Relaxed structures: Mg4ZnSSe4

A uniaxial stress strained Mg4ZnSSe4 along [001]. Positive strain is tensile. Indices refer to the conventional cell of the ordered crystal (P1). On the tetragonal axes of the simpler crystal in which Mg and Zn aren't told apart, [001] is of the type <111>. The atoms and the rest of the lattice relaxed, so that the only stress is the imposed one.

Mg4ZnSSe4 (P1), relaxed in HSE06 (VASP):
10
Lattice="1.2011 2.6684 -6.5187 1.1723 2.6661 6.5125 4.7771 -5.3327 0.008" pbc="T T T"
S 3.557 -0.037 -3.307
Mg 2.427 2.042 -2.635
Se 4.768 -3.725 -1.966
Mg 3.57 -1.54 -1.356
Se 3.574 3.149 -0.612
Mg 0.013 0.002 0.019
Se 4.726 -0.461 0.672
Zn 3.607 1.643 1.357
Se 1.264 1.09 1.974
Mg 4.678 -2.154 2.604

Mg4ZnSSe4 (P1), -1% uniaxial strain along [001], relaxed in HSE06 (VASP):
10
Lattice="1.213 2.6725 -6.5382 1.1487 2.6866 6.5323 4.7173 -5.3413 -0.0118" pbc="T T T"
S 3.527 -0.035 -3.325
Mg 2.42 2.053 -2.647
Se 4.712 -3.733 -1.988
Mg 3.539 -1.538 -1.375
Se 3.543 3.166 -0.616
Mg 0.018 0.004 0.017
Se 4.671 -0.451 0.662
Zn 3.574 1.66 1.353
Se 1.244 1.096 1.981
Mg 4.623 -2.145 2.592

Mg4ZnSSe4 (P1), -1% uniaxial strain along [001], relaxed in PBEsol (VASP):
10
Lattice="1.2112 2.6673 -6.5146 1.1425 2.6784 6.5066 4.7044 -5.3293 -0.0122" pbc="T T T"
S 3.51 -0.046 -3.328
Mg 2.416 2.042 -2.643
Se 4.697 -3.723 -1.981
Mg 3.524 -1.532 -1.37
Se 3.529 3.144 -0.602
Mg 0.022 0.003 0.021
Se 4.65 -0.433 0.661
Zn 3.565 1.656 1.348
Se 1.259 1.1 1.974
Mg 4.605 -2.142 2.574

Mg4ZnSSe4 (P1), -1% uniaxial strain along [001], relaxed in r2SCAN (VASP):
10
Lattice="1.2114 2.6686 -6.5243 1.1467 2.6821 6.5181 4.7106 -5.3331 -0.0117" pbc="T T T"
S 3.519 -0.039 -3.324
Mg 2.417 2.049 -2.643
Se 4.705 -3.726 -1.984
Mg 3.53 -1.536 -1.371
Se 3.536 3.156 -0.609
Mg 0.02 0.004 0.018
Se 4.663 -0.444 0.66
Zn 3.57 1.656 1.352
Se 1.249 1.097 1.976
Mg 4.616 -2.141 2.584

Mg4ZnSSe4 (P1), -2% uniaxial strain along [001], relaxed in HSE06 (VASP):
10
Lattice="1.2272 2.6753 -6.5573 1.1239 2.7091 6.5525 4.6563 -5.3496 -0.0339" pbc="T T T"
S 3.499 -0.033 -3.344
Mg 2.414 2.063 -2.66
Se 4.656 -3.741 -2.012
Mg 3.508 -1.536 -1.394
Se 3.513 3.183 -0.621
Mg 0.023 0.006 0.014
Se 4.617 -0.441 0.65
Zn 3.54 1.678 1.348
Se 1.223 1.103 1.988
Mg 4.567 -2.134 2.579

Mg4ZnSSe4 (P1), -2% uniaxial strain along [001], relaxed in PBEsol (VASP):
10
Lattice="1.2259 2.6701 -6.5342 1.1174 2.7019 6.5277 4.6435 -5.3384 -0.035" pbc="T T T"
S 3.482 -0.045 -3.348
Mg 2.411 2.052 -2.655
Se 4.641 -3.731 -2.006
Mg 3.494 -1.529 -1.389
Se 3.499 3.162 -0.607
Mg 0.027 0.005 0.019
Se 4.596 -0.422 0.649
Zn 3.531 1.675 1.344
Se 1.237 1.107 1.981
Mg 4.549 -2.131 2.56

Mg4ZnSSe4 (P1), -2% uniaxial strain along [001], relaxed in r2SCAN (VASP):
10
Lattice="1.2267 2.6715 -6.5434 1.1214 2.705 6.5381 4.6492 -5.3412 -0.0345" pbc="T T T"
S 3.492 -0.037 -3.343
Mg 2.412 2.059 -2.655
Se 4.649 -3.734 -2.009
Mg 3.5 -1.534 -1.39
Se 3.506 3.174 -0.614
Mg 0.024 0.006 0.016
Se 4.608 -0.433 0.648
Zn 3.535 1.675 1.346
Se 1.227 1.105 1.983
Mg 4.56 -2.13 2.569

Mg4ZnSSe4 (P1), -3% uniaxial strain along [001], relaxed in HSE06 (VASP):
10
Lattice="1.2447 2.6769 -6.576 1.0973 2.7339 6.5733 4.5936 -5.3579 -0.0584" pbc="T T T"
S 3.472 -0.032 -3.364
Mg 2.41 2.072 -2.672
Se 4.6 -3.749 -2.038
Mg 3.477 -1.534 -1.414
Se 3.484 3.202 -0.626
Mg 0.028 0.008 0.012
Se 4.561 -0.429 0.637
Zn 3.506 1.698 1.343
Se 1.201 1.112 1.995
Mg 4.51 -2.123 2.564

Mg4ZnSSe4 (P1), -3% uniaxial strain along [001], relaxed in PBEsol (VASP):
10
Lattice="1.2476 2.6716 -6.554 1.0888 2.7289 6.5494 4.5789 -5.346 -0.0626" pbc="T T T"
S 3.457 -0.043 -3.37
Mg 2.41 2.062 -2.668
Se 4.585 -3.739 -2.036
Mg 3.463 -1.527 -1.411
Se 3.471 3.183 -0.613
Mg 0.033 0.007 0.016
Se 4.54 -0.408 0.634
Zn 3.497 1.697 1.338
Se 1.214 1.116 1.989
Mg 4.489 -2.118 2.543

Mg4ZnSSe4 (P1), -3% uniaxial strain along [001], relaxed in r2SCAN (VASP):
10
Lattice="1.2456 2.6729 -6.5624 1.0942 2.7304 6.5592 4.5858 -5.3489 -0.0601" pbc="T T T"
S 3.465 -0.036 -3.364
Mg 2.41 2.067 -2.667
Se 4.594 -3.743 -2.036
Mg 3.471 -1.532 -1.411
Se 3.479 3.194 -0.62
Mg 0.029 0.008 0.014
Se 4.552 -0.419 0.635
Zn 3.498 1.697 1.34
Se 1.204 1.112 1.991
Mg 4.501 -2.118 2.553

Mg4ZnSSe4 (P1), -3% uniaxial strain along [001], other dimensions held, relaxed in HSE06 (VASP):
10
Lattice="1.165 2.6684 -6.5187 1.1372 2.6661 6.5125 4.6338 -5.3328 0.008" pbc="T T T"
S 3.44 -0.043 -3.302
Mg 2.37 2.045 -2.638
Se 4.608 -3.732 -1.959
Mg 3.479 -1.533 -1.365
Se 3.454 3.142 -0.603
Mg 0.03 0.007 0.01
Se 4.57 -0.463 0.676
Zn 3.507 1.649 1.354
Se 1.208 1.081 1.985
Mg 4.552 -2.144 2.591

Mg4ZnSSe4 (P1), -3% uniaxial strain along [001], other dimensions held, relaxed in PBEsol (VASP):
10
Lattice="1.1625 2.6631 -6.4944 1.1315 2.657 6.486 4.6216 -5.3201 0.0083" pbc="T T T"
S 3.423 -0.053 -3.303
Mg 2.367 2.034 -2.632
Se 4.593 -3.722 -1.951
Mg 3.466 -1.526 -1.359
Se 3.44 3.119 -0.589
Mg 0.035 0.006 0.014
Se 4.55 -0.444 0.676
Zn 3.498 1.645 1.35
Se 1.221 1.083 1.979
Mg 4.534 -2.14 2.572

Mg4ZnSSe4 (P1), -3% uniaxial strain along [001], other dimensions held, relaxed in r2SCAN (VASP):
10
Lattice="1.1629 2.6647 -6.5052 1.1354 2.6611 6.4985 4.6276 -5.3247 0.0086" pbc="T T T"
S 3.433 -0.046 -3.299
Mg 2.367 2.041 -2.634
Se 4.601 -3.727 -1.955
Mg 3.472 -1.532 -1.36
Se 3.447 3.131 -0.597
Mg 0.031 0.007 0.011
Se 4.561 -0.456 0.675
Zn 3.504 1.647 1.354
Se 1.213 1.081 1.981
Mg 4.545 -2.141 2.582
